Relaxed structures: Ba2YbTaO6

One point defect at a time was put into Ba2YbTaO6: Ba vacancy; Ta interstitial; F interstitial. The perfect cell has 30 atoms. Its lattice was held, and the atoms relaxed.

Ba2YbTaO6 (I4/mmm), relaxed in r2SCAN:
{"group": "I4/mmm", "cell": {"a": 5.945, "c": 8.408}, "sites": [["Ba", "4d", 0, 0.5, 0.25], ["O", "4e", 0, 0, 0.2628], ["O", "8h", 0.2369, 0.2369, 0.5], ["Ta", "2b", 0, 0, 0.5], ["Yb", "2a", 0, 0, 0]]}

Ba2YbTaO6 (started in I4/mmm), relaxed in PBEsol:
{"group": "Fm-3m", "cell": {"a": 8.365}, "sites": [["Ba", "8c", 0.25, 0.25, 0.25], ["O", "24e", 0, 0, 0.2624], ["Ta", "4b", 0, 0, 0.5], ["Yb", "4a", 0, 0, 0]]}

A neutral Ba vacancy in Ba2YbTaO6 (I4/mmm), 30-atom cell, spin-polarized, relaxed in r2SCAN:
{"group": "I-4m2", "cell": {"a": 5.945, "c": 25.225}, "sites": [["Ba", "2a", 0, 0, 0], ["Ba", "4e", 0, 0, 0.1662], ["Ba", "4e", 0, 0, 0.3366], ["O", "4f", 0, 0.5, 0.1704], ["O", "4f", 0, 0.5, 0.5049], ["O", "4f", 0, 0.5, 0.6643], ["O", "8h", 0.2373, 0.2627, 0.25], ["O", "16j", 0.2304, 0.2557, 0.9125], ["Ta", "2c", 0, 0.5, 0.25], ["Ta", "4f", 0, 0.5, 0.5811], ["Yb", "2d", 0, 0.5, 0.75], ["Yb", "4f", 0, 0.5, 0.0809]]}

A neutral Ba vacancy in Ba2YbTaO6 (I4/mmm), 30-atom cell, spin-polarized, relaxed in PBEsol:
{"group": "I-4m2", "cell": {"a": 5.915, "c": 25.094}, "sites": [["Ba", "2a", 0, 0, 0], ["Ba", "4e", 0, 0, 0.1659], ["Ba", "4e", 0, 0, 0.3368], ["O", "4f", 0, 0.5, 0.1708], ["O", "4f", 0, 0.5, 0.5051], ["O", "4f", 0, 0.5, 0.6644], ["O", "8h", 0.2383, 0.2617, 0.25], ["O", "16j", 0.2307, 0.2553, 0.9116], ["Ta", "2c", 0, 0.5, 0.25], ["Ta", "4f", 0, 0.5, 0.5814], ["Yb", "2d", 0, 0.5, 0.75], ["Yb", "4f", 0, 0.5, 0.0812]]}
